Computed properties of Ca3AlN3 (P4/mmm)

This crystal was modelled from Ca3BN3 (P4/mmm) by replacing B by Al.

We optimised the atoms and lattice with plane-wave PBEsol in Quantum ESPRESSO, keeping the symmetry. For comparison we relaxed it with the machine-learned potential MACE-MPA-0.

Computing times, on virtual CPUs of a shared server
Method | k-points | One run
PBEsol (Quantum ESPRESSO) | 12×12×5 | 1.8 min on 8 CPUs
r2SCAN (VASP) | 12×12×5 | not given
MACE-MPA-0 | n/a | under 1 s on 1 CPU
One run is the wall time to compute the 7-atom cell from scratch, at fixed geometry with those k-points, plus any analysis of its bands, orbitals and charges, which differs between methods.

The density of states is a broadened average over interpolated bands, and can be 20% or more from the value at the Fermi level itself.

The crystal is tetragonal (P4/mmm). Its primitive cell in extended XYZ format, in Å:
7
Lattice="3.5101 0 0 0 0 -3.5101 0 8.9668 0" pbc="T T T"
Al 0 4.483 0
N 0 6.244 0
N 0 2.723 0
N 1.755 0 -1.755
Ca 0 0 0
Ca 1.755 6.672 -1.755
Ca 1.755 2.295 -1.755

At 0 K, MACE-MPA-0 finds no imaginary vibration in a supercell of 28 atoms.

Method | Formation energy (eV/atom) | Volume per atom (Å³) | Bulk modulus (GPa) | Density of states at E_F (states/eV per atom)
PBEsol | −0.891 | 15.78 | n/a | 0.33
MACE-MPA-0 | −0.829 | 16.52 | 74 | n/a

It has no band gap in PBEsol, and the states at the Fermi level are mainly N p.